Relaxed structures: InAgTe2

Biaxial strain was applied to InAgTe2 in the (100) plane. Positive strain is tensile. Indices refer to the conventional cell of the ordered crystal (P-421m). The atoms and the rest of the lattice relaxed, so that the only stress is the imposed one.

InAgTe2 (P-421m), +1.5% biaxial strain in the (100) plane, relaxed in r2SCAN (VASP):
{"group": "P2_12_12", "cell": {"a": 7.164, "b": 7.399, "c": 4.441}, "sites": [["Ag", "2a", 0, 0, 0.0052], ["In", "2b", 0, 0.5, 0.2585], ["Te", "4c", 0.195, 0.6959, 0.7501]]}

InAgTe2 (P-421m), +1.5% biaxial strain in the (100) plane, relaxed in PBE (VASP):
{"group": "P2_12_12", "cell": {"a": 7.203, "b": 7.442, "c": 4.51}, "sites": [["Ag", "2a", 0, 0, 0.0054], ["In", "2b", 0, 0.5, 0.27], ["Te", "4c", 0.1963, 0.6979, 0.7577]]}

InAgTe2 (P-421m), +3% biaxial strain in the (100) plane, relaxed in r2SCAN (VASP):
{"group": "P2_12_12", "cell": {"a": 7.041, "b": 7.508, "c": 4.506}, "sites": [["Ag", "2a", 0, 0, 0.0069], ["In", "2b", 0, 0.5, 0.2615], ["Te", "4c", 0.1943, 0.6959, 0.7515]]}

InAgTe2 (P-421m), +3% biaxial strain in the (100) plane, relaxed in PBE (VASP):
{"group": "P2_12_12", "cell": {"a": 7.071, "b": 7.552, "c": 4.577}, "sites": [["Ag", "2a", 0, 0, 0.007], ["In", "2b", 0, 0.5, 0.2728], ["Te", "4c", 0.1955, 0.6983, 0.7584]]}

InAgTe2 (P-421m), +4.5% biaxial strain in the (100) plane, relaxed in r2SCAN (VASP):
{"group": "P2_12_12", "cell": {"a": 6.908, "b": 7.618, "c": 4.572}, "sites": [["Ag", "2a", 0, 0, 0.0051], ["In", "2b", 0, 0.5, 0.2634], ["Te", "4c", 0.1937, 0.6957, 0.752]]}

InAgTe2 (P-421m), +4.5% biaxial strain in the (100) plane, relaxed in PBE (VASP):
{"group": "P2_12_12", "cell": {"a": 6.928, "b": 7.661, "c": 4.644}, "sites": [["Ag", "2a", 0, 0, 0.0013], ["In", "2b", 0, 0.5, 0.2744], ["Te", "4c", 0.1949, 0.6981, 0.758]]}

InAgTe2 (P-421m), +4.5% biaxial strain in the (100) plane, other dimensions held, relaxed in r2SCAN (VASP):
{"group": "P2_12_12", "cell": {"a": 7.29, "b": 7.618, "c": 4.572}, "sites": [["Ag", "2a", 0, 0, 0.034], ["In", "2b", 0, 0.5, 0.2809], ["Te", "4c", 0.1938, 0.6938, 0.7667]]}

InAgTe2 (P-421m), +4.5% biaxial strain in the (100) plane, other dimensions held, relaxed in PBE (VASP):
{"group": "P2_12_12", "cell": {"a": 7.332, "b": 7.661, "c": 4.644}, "sites": [["Ag", "2a", 0, 0, 0.0191], ["In", "2b", 0, 0.5, 0.3018], ["Te", "4c", 0.1972, 0.6979, 0.7785]]}
